Computed properties of VSnS4 (P3m1)

This crystal was built from TiSnS4 (P3m1; itself made from SnS2 by substitution) by replacing Ti by V.

We optimised the atoms and lattice with plane-wave PBE+D3(BJ) in VASP, keeping the symmetry.

Computing times, on virtual CPUs of a shared server
Method | k-points | One run
PBE+D3(BJ) (VASP) | 13×13×4 | 4.7 min on 2 CPUs
One run is the wall time to compute the 6-atom cell from scratch, at fixed geometry with those k-points, plus any analysis of its bands, orbitals and charges, which differs between methods.

A machine-learned potential finds that this structure, once disturbed, distorts and gains at least 10 meV per atom. The formation energy's elemental references include the S8 molecule. Bulk VSnS4 was computed with parallel spins. At its relaxed geometry under PBE+D3(BJ), the lower of two antiparallel starts ends within 15 meV per magnetic atom, so the true order is left open.

data_VSnS4
_symmetry_space_group_name_H-M 'P3m1'
_symmetry_Int_Tables_number 156
_cell_length_a 3.471
_cell_length_b 3.471
_cell_length_c 11.413
_cell_angle_alpha 90
_cell_angle_beta 90
_cell_angle_gamma 120
loop_
_atom_site_label
_atom_site_fract_x
_atom_site_fract_y
_atom_site_fract_z
S1 0.6667 0.3333 0.256
S2 0.3333 0.6667 0.7418
S3 0 0 0.0127
S4 0 0 0.4899
V1 0.3333 0.6667 0.3725
Sn1 0.6667 0.3333 0.8771

V has 6 S at 2.40 to 2.41 Å; Sn has 6 S at 2.53 Å.

Method | Formation energy (eV/atom) | Spin moment per atom (μB) | Volume per atom (Å³)
PBE+D3(BJ) | −0.647 | 0.17 | 19.84

It has no band gap in PBE+D3(BJ).